Relaxed structures: PbO2

In PbO2, every Pb atom was replaced by Si, Ti or Sn. Each began in the structure of PbO2, and the atoms and the lattice relaxed within its symmetry.

PbO2 (I4/m), relaxed in r2SCAN (VASP):
{"group": "I4/m", "cell": {"a": 11.218, "c": 3.388}, "sites": [["O", "8h", 0.0416, 0.6595, 0], ["O", "8h", 0.1558, 0.2102, 0.5], ["Pb", "8h", 0.1506, 0.3348, 0]]}

PbO2 (I4/m), relaxed in PBEsol (VASP):
{"group": "I4/m", "cell": {"a": 11.224, "c": 3.385}, "sites": [["O", "8h", 0.0415, 0.6601, 0], ["O", "8h", 0.1551, 0.2099, 0.5], ["Pb", "8h", 0.1511, 0.335, 0]]}

SiO2 (I4/m), relaxed in r2SCAN (VASP):
{"group": "I4/m", "cell": {"a": 9.196, "c": 2.672}, "sites": [["O", "8h", 0.042, 0.662, 0], ["O", "8h", 0.1545, 0.2049, 0.5], ["Si", "8h", 0.1493, 0.3304, 0]]}

SiO2 (I4/m), relaxed in PBEsol (VASP):
{"group": "I4/m", "cell": {"a": 9.226, "c": 2.68}, "sites": [["O", "8h", 0.0419, 0.6622, 0], ["O", "8h", 0.1541, 0.2045, 0.5], ["Si", "8h", 0.1497, 0.3305, 0]]}

TiO2 (I4/m), relaxed in r2SCAN (VASP):
{"group": "I4/m", "cell": {"a": 10.201, "c": 2.967}, "sites": [["O", "8h", 0.0414, 0.6633, 0], ["O", "8h", 0.1566, 0.209, 0.5], ["Ti", "8h", 0.1436, 0.3267, 0]]}

TiO2 (I4/m), relaxed in PBEsol (VASP):
{"group": "I4/m", "cell": {"a": 10.174, "c": 2.949}, "sites": [["O", "8h", 0.0415, 0.6638, 0], ["O", "8h", 0.1563, 0.2083, 0.5], ["Ti", "8h", 0.1431, 0.326, 0]]}

SnO2 (I4/m), relaxed in r2SCAN (VASP):
{"group": "I4/m", "cell": {"a": 10.669, "c": 3.197}, "sites": [["O", "8h", 0.0413, 0.6597, 0], ["O", "8h", 0.1566, 0.2094, 0.5], ["Sn", "8h", 0.1503, 0.3338, 0]]}

SnO2 (I4/m), held on the lattice of PbO2, relaxed in r2SCAN (VASP):
{"group": "I4/m", "cell": {"a": 11.218, "c": 3.388}, "sites": [["O", "8h", 0.0377, 0.6604, 0], ["O", "8h", 0.1629, 0.2247, 0.5], ["Sn", "8h", 0.1521, 0.3378, 0]]}

SnO2 (I4/m), held on the lattice of PbO2, relaxed in PBEsol (VASP):
{"group": "I4/m", "cell": {"a": 11.224, "c": 3.385}, "sites": [["O", "8h", 0.038, 0.6607, 0], ["O", "8h", 0.1622, 0.2241, 0.5], ["Sn", "8h", 0.1523, 0.338, 0]]}
